Relaxed structures: Sc2STe2

Biaxial strain was applied to Sc2STe2 in the (0001) plane. Positive strain is tensile. Indices refer to the conventional cell of the ordered crystal (R-3m). The atoms and the rest of the lattice relaxed, so that the only stress is the imposed one.

Sc2STe2 (R-3m), -1.6% biaxial strain in the (0001) plane, relaxed in r2SCAN+rVV10 (VASP):
{"group": "R-3m", "cell": {"a": 3.864, "c": 29.622}, "sites": [["S", "3a", 0, 0, 0], ["Sc", "6c", 0, 0, 0.3871], ["Te", "6c", 0, 0, 0.222]]}

Sc2STe2 (R-3m), -1.6% biaxial strain in the (0001) plane, relaxed in rev-vdW-DF2 (VASP):
{"group": "R-3m", "cell": {"a": 3.818, "c": 29.311}, "sites": [["S", "3a", 0, 0, 0], ["Sc", "6c", 0, 0, 0.3864], ["Te", "6c", 0, 0, 0.2202]]}

Sc2STe2 (R-3m), -0.8% biaxial strain in the (0001) plane, relaxed in r2SCAN+rVV10 (VASP):
{"group": "R-3m", "cell": {"a": 3.895, "c": 29.505}, "sites": [["S", "3a", 0, 0, 0], ["Sc", "6c", 0, 0, 0.3873], ["Te", "6c", 0, 0, 0.2223]]}

Sc2STe2 (R-3m), -0.8% biaxial strain in the (0001) plane, relaxed in rev-vdW-DF2 (VASP):
{"group": "R-3m", "cell": {"a": 3.849, "c": 29.176}, "sites": [["S", "3a", 0, 0, 0], ["Sc", "6c", 0, 0, 0.3866], ["Te", "6c", 0, 0, 0.2204]]}

Sc2STe2 (R-3m), +0.8% biaxial strain in the (0001) plane, relaxed in r2SCAN+rVV10 (VASP):
{"group": "R-3m", "cell": {"a": 3.958, "c": 29.276}, "sites": [["S", "3a", 0, 0, 0], ["Sc", "6c", 0, 0, 0.3874], ["Te", "6c", 0, 0, 0.2229]]}

Sc2STe2 (R-3m), +0.8% biaxial strain in the (0001) plane, relaxed in rev-vdW-DF2 (VASP):
{"group": "R-3m", "cell": {"a": 3.911, "c": 28.939}, "sites": [["S", "3a", 0, 0, 0], ["Sc", "6c", 0, 0, 0.3869], ["Te", "6c", 0, 0, 0.221]]}

Sc2STe2 (R-3m), +1.6% biaxial strain in the (0001) plane, relaxed in r2SCAN+rVV10 (VASP):
{"group": "R-3m", "cell": {"a": 3.99, "c": 29.147}, "sites": [["S", "3a", 0, 0, 0], ["Sc", "6c", 0, 0, 0.3874], ["Te", "6c", 0, 0, 0.2232]]}

Sc2STe2 (R-3m), +1.6% biaxial strain in the (0001) plane, relaxed in rev-vdW-DF2 (VASP):
{"group": "R-3m", "cell": {"a": 3.942, "c": 28.805}, "sites": [["S", "3a", 0, 0, 0], ["Sc", "6c", 0, 0, 0.3871], ["Te", "6c", 0, 0, 0.2212]]}

Sc2STe2 (R-3m), +1.6% biaxial strain in the (0001) plane, other dimensions held, relaxed in r2SCAN+rVV10 (VASP):
{"group": "R-3m", "cell": {"a": 3.99, "c": 29.393}, "sites": [["S", "3a", 0, 0, 0], ["Sc", "6c", 0, 0, 0.3872], ["Te", "6c", 0, 0, 0.2238]]}

Sc2STe2 (R-3m), +1.6% biaxial strain in the (0001) plane, other dimensions held, relaxed in rev-vdW-DF2 (VASP):
{"group": "R-3m", "cell": {"a": 3.942, "c": 29.052}, "sites": [["S", "3a", 0, 0, 0], ["Sc", "6c", 0, 0, 0.3869], ["Te", "6c", 0, 0, 0.2218]]}
